Monoclinic Ba3Fe2Ge4O14 from first principles

The starting structure is Materials Project mp-1228826.

VASP relaxed the atoms and the lattice in PBE+U, with PBE PAW potentials (O, Fe_pv, Ge_d, Ba_sv_GW), a 520 eV cutoff, Gaussian smearing of 0.05 eV, U = 5.3 eV on Fe d and 3×3×4 k-points along the computed cell's own vectors. r2SCAN was run once at that geometry, with no U, from the same starting spins. The spins are collinear and spin–orbit coupling is left out, so no moment has an orbital part. An atom's moment is the part within a sphere round it, so the atoms' moments needn't add up to the cell's. In a test, such moments on V to Ni lay typically 0.2 to 0.4 μB from measured ordered moments. In a test, a search of spin orders like the one below ended with antiparallel spins for three in four known antiferromagnets, and with parallel ones for seven in eight ferromagnets.

Computing times, on virtual CPUs of a shared Intel Xeon server
Method | k-points | Work | Runs | Total CPU time
PBE+U (VASP) | 3×3×4 | 1 cell of 23 atoms, relaxed | 7 | 2.7 h
r2SCAN (VASP) | 3×3×4 | 1 cell of 23 atoms, fixed geometry | 1 | 61 min
A total includes any relaxation, mostly from another method's geometry, and further runs for band edges, spin states, other properties or references, whose cells and meshes can differ.

The PBE+U formation energy is against the pure elements, each relaxed by the same method but with no U on Fe. It includes the fitted corrections of Wang et al. (2021) that the Materials Project uses: −0.687 eV for each O and −2.256 eV for each Fe. In a test on known compounds, such values lay typically 0.05 eV per atom from measured enthalpies, and over 0.18 in one case of ten. It doesn't show whether the crystal is stable against other compounds.

The crystal is monoclinic, C2 (No. 5), with a = 15.166 Å, b = 8.371 Å, c = 5.380 Å, β = 91.9°. These and the sites are of the conventional cell, and the computed one has 23 atoms.

Element | Site | Position | Spin moment in PBE+U (μB) | Spin moment in r2SCAN (μB)
O | 4c | 0.0583, 0.8239, 0.2144 | 0.06 | 0.07
O | 4c | 0.0611, 0.1606, 0.2092 | −0.02 | −0.02
O | 4c | 0.0953, 0.0205, 0.6997 | 0.01 | 0.01
O | 4c | 0.1727, 0.4989, 0.1894 | 0.00 | 0.00
O | 4c | 0.3457, 0.1989, 0.3567 | 0.00 | 0.00
O | 4c | 0.0856, 0.3824, 0.6484 | −0.06 | −0.08
O | 4c | 0.2704, 0.4407, 0.6636 | 0.00 | 0.00
Fe | 2a | 0, 0.0036, 0 | 4.28 | 4.08
Fe | 2b | 0, 0.2123, 1/2 | −4.25 | −4.04
Ge | 4c | 0.3756, 0.3817, 0.5284 | 0.01 | 0.01
Ge | 4c | 0.3336, 0.0008, 0.4908 | −0.01 | −0.01
Ba | 2a | 0, 0.5527, 0 | 0.00 | 0.00
Ba | 4c | 0.2943, 0.7073, 0.0110 | 0.00 | 0.00

Property | Method and value
Net spin moment of the 23-atom cell | PBE+U gives 0.00 μB, r2SCAN gives 0.00 μB
Formation energy | PBE+U gives −2.434 eV/atom
Volume | PBE+U gives 14.84 Å³ per atom

In PBE+U the state given has antiparallel spins that cancel, and a gap at the computed k-points. Its spins started with sizes of 5 μB on Fe. The crystal was first relaxed from a start with parallel spins, and one other pattern of signs was then tried at that geometry. That lay 62 meV per atom of Fe below the first state, so it was relaxed in its turn and is the one given. The first had parallel spins, with a net moment of 10.00 μB for this cell. An order that wasn't tried may lie lower. The relaxation kept the symmetry of the atoms and their starting spins. Any distortions of under 0.02 Å were then averaged out.